Computed properties of Sn5Si11 (Pm)

This crystal was modelled from Ge5Si11 (Pm; itself made from Si by substitution) by replacing Ge by Sn.

How was it computed?
Structure relaxed by r2SCAN in the program VASP. Relaxed separately: PBE (VASP) and the machine-learned potential PET-MAD-S 1.6.

Computing times, on virtual CPUs of a shared server
Method | k-points | One run
r2SCAN (VASP) | 4×7×2 | not given
r2SCAN (GPAW) | 4×7×2 | 11 min on 8 CPUs
PBE (VASP) | 4×7×2 | not given
MS2 (GPAW) | 4×7×2 | 11 min on 8 CPUs
HSEsol (VASP) | 2×4×1 | not given
PET-MAD-S 1.6 | n/a | under 1 s on 1 CPU
One run is the wall time to compute the 16-atom cell from scratch, at fixed geometry with those k-points, plus any analysis of its bands, orbitals and charges, which differs between methods.

Where are the atoms?
The crystal is monoclinic (Pm). Its primitive cell in POSCAR format:
Sn5Si11
1.0
-0.0381 7.0902 0
0 0 4.0586
13.4545 -0.0642 0
Si Sn
11 5
Direct
0.6686 0.5 0.0116
0.636 0.5 0.547
0.8107 0 0.7838
0.6501 0.5 0.7279
0.8343 0 0.9628
0.1714 0 0.0299
0.331 0.5 0.2756
0.1891 0 0.2119
0.3513 0.5 0.4551
0.344 0.5 0.7982
0.3356 0.5 0.9726
0.8562 0 0.2805
0.6564 0.5 0.1997
0.8125 0 0.4834
0.188 0 0.5276
0.1649 0 0.7323

What does the calculation predict?
Property | Method and value
Formation energy (eV/atom) | r2SCAN gives 0.179, PBE gives 0.174, PET-MAD-S 1.6 gives 0.177
Volume per atom (Å³) | r2SCAN gives 24.20, PBE gives 24.69, PET-MAD-S 1.6 gives 24.30
Bulk modulus (GPa) | PET-MAD-S 1.6 gives 67

It has no band gap in r2SCAN. The tight-binding model GFN1-xTB has no result, as it relaxes the crystal to another structure.

What is known of its stability?
At 0 K, PET-MAD-S 1.6 finds no imaginary vibration in a supercell of 32 atoms. In r2SCAN it is unstable against its elements.